Relaxed structures: MnFe4Ni15

The amount of Cu in MnFe4Ni15 was varied, by putting it in place of one Fe atom (site 2 of 2) in cells of 40 and 20 atoms. In each cell the atoms and the lattice relaxed.

MnFe4Ni15 (P4/mmm), spin-polarized, relaxed in r2SCAN+rVV10:
{"group": "P4/mmm", "cell": {"a": 3.512, "c": 17.503}, "sites": [["Fe", "2g", 0, 0, 0.2005], ["Fe", "2g", 0, 0, 0.4003], ["Mn", "1a", 0, 0, 0], ["Ni", "1c", 0.5, 0.5, 0], ["Ni", "2e", 0, 0.5, 0.5], ["Ni", "2h", 0.5, 0.5, 0.2017], ["Ni", "2h", 0.5, 0.5, 0.4004], ["Ni", "4i", 0, 0.5, 0.1026], ["Ni", "4i", 0, 0.5, 0.3009]]}

Cu substituting for Fe (site 2 of 2) in MnFe4Ni15 (P4/mmm), 12.5% Cu, spin-polarized, relaxed in r2SCAN:
{"group": "I4mm", "cell": {"a": 4.981, "c": 35.12}, "sites": [["Cu", "2a", 0, 0, 0.2002], ["Fe", "2a", 0, 0, 0.1004], ["Fe", "2a", 0, 0, 0.2996], ["Fe", "2a", 0, 0, 0.3996], ["Fe", "2a", 0, 0, 0.6013], ["Fe", "2a", 0, 0, 0.7001], ["Fe", "2a", 0, 0, 0.7988], ["Fe", "2a", 0, 0, 0.8997], ["Mn", "2a", 0, 0, 0.0002], ["Mn", "2a", 0, 0, 0.5001], ["Ni", "4b", 0, 0.5, 0], ["Ni", "4b", 0, 0.5, 0.1008], ["Ni", "4b", 0, 0.5, 0.2002], ["Ni", "4b", 0, 0.5, 0.2998], ["Ni", "4b", 0, 0.5, 0.3991], ["Ni", "8c", 0.2494, 0.2494, 0.7501], ["Ni", "8c", 0.2495, 0.2495, 0.6503], ["Ni", "8c", 0.2497, 0.2497, 0.5514], ["Ni", "8c", 0.2497, 0.2497, 0.8494], ["Ni", "8c", 0.25, 0.25, 0.9487]]}

Cu substituting for Fe (site 2 of 2) in MnFe4Ni15 (P4/mmm), 12.5% Cu, spin-polarized, relaxed in PBEsol:
{"group": "I4mm", "cell": {"a": 4.943, "c": 34.882}, "sites": [["Cu", "2a", 0, 0, 0.2002], ["Fe", "2a", 0, 0, 0.1003], ["Fe", "2a", 0, 0, 0.2998], ["Fe", "2a", 0, 0, 0.3997], ["Fe", "2a", 0, 0, 0.6011], ["Fe", "2a", 0, 0, 0.7001], ["Fe", "2a", 0, 0, 0.799], ["Fe", "2a", 0, 0, 0.8997], ["Mn", "2a", 0, 0, 0.0001], ["Mn", "2a", 0, 0, 0.5], ["Ni", "4b", 0, 0.5, 0.1005], ["Ni", "4b", 0, 0.5, 0.2002], ["Ni", "4b", 0, 0.5, 0.3], ["Ni", "4b", 0, 0.5, 0.3994], ["Ni", "4b", 0, 0.5, 0.5], ["Ni", "8c", 0.2489, 0.2489, 0.7503], ["Ni", "8c", 0.249, 0.249, 0.6501], ["Ni", "8c", 0.2499, 0.2499, 0.551], ["Ni", "8c", 0.2499, 0.2499, 0.8496], ["Ni", "8c", 0.25, 0.25, 0.949]]}

Cu substituting for Fe (site 2 of 2) in MnFe4Ni15 (P4/mmm), 12.5% Cu, spin-polarized, relaxed in r2SCAN+rVV10:
{"group": "I4mm", "cell": {"a": 4.964, "c": 34.988}, "sites": [["Cu", "2a", 0, 0, 0.2002], ["Fe", "2a", 0, 0, 0.1004], ["Fe", "2a", 0, 0, 0.2996], ["Fe", "2a", 0, 0, 0.3996], ["Fe", "2a", 0, 0, 0.6013], ["Fe", "2a", 0, 0, 0.7001], ["Fe", "2a", 0, 0, 0.7988], ["Fe", "2a", 0, 0, 0.8997], ["Mn", "2a", 0, 0, 0.0002], ["Mn", "2a", 0, 0, 0.5001], ["Ni", "4b", 0, 0.5, 0], ["Ni", "4b", 0, 0.5, 0.1008], ["Ni", "4b", 0, 0.5, 0.2002], ["Ni", "4b", 0, 0.5, 0.2998], ["Ni", "4b", 0, 0.5, 0.3991], ["Ni", "8c", 0.2495, 0.2495, 0.7501], ["Ni", "8c", 0.2496, 0.2496, 0.6504], ["Ni", "8c", 0.2497, 0.2497, 0.5514], ["Ni", "8c", 0.2497, 0.2497, 0.8495], ["Ni", "8c", 0.25, 0.25, 0.9487]]}

Cu substituting for Fe (site 2 of 2) in MnFe4Ni15 (P4/mmm), 25% Cu, spin-polarized, relaxed in r2SCAN:
20
Lattice="3.5229 0 0 0 3.5229 0 0 0 17.5147" pbc="T T T"
Mn 0 0 0.006
Ni 1.761 1.761 0.003
Ni 1.761 0 1.804
Ni 0 1.761 1.804
Fe 0 0 3.548
Ni 1.761 1.761 3.533
Ni 1.761 0 5.261
Ni 0 1.761 5.261
Cu 0 0 7.012
Ni 1.761 1.761 7.013
Ni 1.761 0 8.766
Ni 0 1.761 8.766
Fe 0 0 10.464
Ni 1.761 1.761 10.501
Ni 1.761 0 12.238
Ni 0 1.761 12.238
Fe 0 0 13.996
Ni 1.761 1.761 13.98
Ni 1.761 0 15.718
Ni 0 1.761 15.718

Cu substituting for Fe (site 2 of 2) in MnFe4Ni15 (P4/mmm), 25% Cu, spin-polarized, relaxed in PBEsol:
20
Lattice="3.4901 0 0 0 3.4901 0 0 0 17.4719" pbc="T T T"
Mn 0 0 0.004
Ni 1.745 1.745 -0.001
Ni 1.745 0 1.782
Ni 0 1.745 1.782
Fe 0 0 3.531
Ni 1.745 1.745 3.505
Ni 1.745 0 5.232
Ni 0 1.745 5.232
Cu 0 0 6.994
Ni 1.745 1.745 6.994
Ni 1.745 0 8.758
Ni 0 1.745 8.758
Fe 0 0 10.447
Ni 1.745 1.745 10.488
Ni 1.745 0 12.219
Ni 0 1.745 12.219
Fe 0 0 13.966
Ni 1.745 1.745 13.957
Ni 1.745 0 15.689
Ni 0 1.745 15.689

Cu substituting for Fe (site 2 of 2) in MnFe4Ni15 (P4/mmm), 25% Cu, spin-polarized, relaxed in r2SCAN+rVV10:
20
Lattice="3.5099 0 0 0 3.5099 0 0 0 17.4577" pbc="T T T"
Mn 0 0 0.006
Ni 1.755 1.755 0.003
Ni 1.755 0 1.797
Ni 0 1.755 1.797
Fe 0 0 3.537
Ni 1.755 1.755 3.521
Ni 1.755 0 5.245
Ni 0 1.755 5.245
Cu 0 0 6.99
Ni 1.755 1.755 6.99
Ni 1.755 0 8.736
Ni 0 1.755 8.736
Fe 0 0 10.431
Ni 1.755 1.755 10.467
Ni 1.755 0 12.199
Ni 0 1.755 12.199
Ni 1.755 1.755 13.936
Fe 0 0 13.95
Ni 1.755 0 15.668
Ni 0 1.755 15.668

Cu substituting for Fe (site 2 of 2) in MnFe4Ni15 (P4/mmm), 25% Cu, spin-polarized, relaxed in HSE06:
20
Lattice="3.5815 0 0 0 3.5815 0 0 0 17.5874" pbc="T T T"
Mn 0 0 0.011
Ni 1.791 1.791 0.006
Ni 1.791 0 1.828
Ni 0 1.791 1.828
Fe 0 0 3.56
Ni 1.791 1.791 3.578
Ni 1.791 0 5.299
Ni 0 1.791 5.299
Cu 0 0 7.044
Ni 1.791 1.791 7.042
Ni 1.791 0 8.791
Ni 0 1.791 8.791
Fe 0 0 10.502
Ni 1.791 1.791 10.526
Ni 1.791 0 12.277
Ni 0 1.791 12.277
Ni 1.791 1.791 14.019
Fe 0 0 14.061
Ni 1.791 0 15.775
Ni 0 1.791 15.775
